Monoclinic Mg2NiRhO5 from first principles

The starting structure is that of Ca2MnGaO5 (Cc), with Mn replaced by Ni, Ca replaced by Mg, and Ga replaced by Rh.

Method
VASP relaxed the atoms and the lattice in PBE+U, with PBE PAW potentials (O, Mg, Ni_pv, Rh_pv), a 520 eV cutoff, Gaussian smearing of 0.05 eV, U = 6.2 eV on Ni d and 5×5×5 k-points along the computed cell's own vectors. r2SCAN was run once at that geometry, with no U, from the same starting spins. The spins are collinear and spin–orbit coupling is left out, so no moment has an orbital part. An atom's moment is the part within a sphere round it, so the atoms' moments needn't add up to the cell's. In a test, such moments on V to Ni lay typically 0.2 to 0.4 μB from measured ordered moments. In a test, a search of spin orders like the one below ended with antiparallel spins for three in four known antiferromagnets, and with parallel ones for seven in eight ferromagnets.

Computing times, on virtual CPUs of a shared server
Method | k-points | Work | Runs | Total CPU time
PBE+U (VASP) | 5×5×5 | 1 cell of 18 atoms, relaxed | 16 | 14 h
r2SCAN (VASP) | 5×5×5 | 1 cell of 18 atoms, fixed geometry | 1 | 80 min
A total includes any relaxation, mostly from another method's geometry, and further runs for band edges, spin states, other properties or references, whose cells and meshes can differ.

The atoms moved far, or the cell changed much in shape, as it relaxed. So its bonds may not be those of the starting structure. In a metal, r2SCAN tends to overstate moments. The PBE+U formation energy is against the pure elements, each relaxed by the same method but with no U on Ni. It includes the fitted corrections of Wang et al. (2021) that the Materials Project uses: −0.687 eV for each O and −2.541 eV for each Ni. In a test on known compounds, such values lay typically 0.05 eV per atom from measured enthalpies, and over 0.18 in one case of ten. It doesn't show whether the crystal is stable against other compounds.

Structure
The crystal is monoclinic (Cc). Its 18-atom cell in JSON:
{"lattice_angstrom": [[7.5048, -2.6442, -0.2404], [7.5048, 2.6442, -0.2404], [-1.8677, 0.0, 5.0834]], "species": ["O", "O", "O", "O", "O", "O", "O", "O", "O", "O", "Mg", "Mg", "Mg", "Mg", "Ni", "Ni", "Rh", "Rh"], "fractional": [[0.076, 0.9186, 0.312], [0.9186, 0.076, 0.812], [0.3639, 0.4866, 0.8675], [0.7469, 0.4709, 0.2453], [0.4866, 0.3639, 0.3675], [0.4709, 0.7469, 0.7453], [0.0861, 0.3613, 0.8472], [0.7091, 0.9529, 0.9065], [0.9529, 0.7091, 0.4065], [0.3613, 0.0861, 0.3472], [0.407, 0.8185, 0.3835], [0.6257, 0.0831, 0.5688], [0.8185, 0.407, 0.8835], [0.0831, 0.6257, 0.0688], [0.4326, 0.0274, 0.997], [0.0274, 0.4326, 0.497], [0.2148, 0.7188, 0.6064], [0.7188, 0.2148, 0.1064]]}

Spin moments in μB, in the same order of atoms:
PBE+U: 0.11 0.11 0.14 0.06 0.14 0.06 0.09 0.05 0.05 0.09 0.00 0.00 0.00 0.00 1.79 1.79 0.61 0.61
r2SCAN: 0.09 0.09 0.12 0.10 0.12 0.10 0.19 0.10 0.10 0.19 0.00 0.00 0.00 0.00 1.72 1.72 0.51 0.51

Results
Net spin moment of the 18-atom cell: PBE+U gives 6.00 μB, r2SCAN gives 6.00 μB
Formation energy: PBE+U gives −1.938 eV/atom
Volume: PBE+U gives 11.08 Å³ per atom

In PBE+U the state given has parallel spins, and no gap or one of under 0.1 eV. Its spins started with sizes of 1 μB on Ni and 1 μB on Rh. The crystal was first relaxed from a start with parallel spins, and two other patterns of signs were then tried at that geometry. The first state is the one given. The nearest other had antiparallel spins that cancel, and lay 9 meV per atom of Ni or Rh above it. So small a difference leaves the true order open. The relaxation kept the symmetry of the atoms and their starting spins. Any distortions of under 0.02 Å were then averaged out.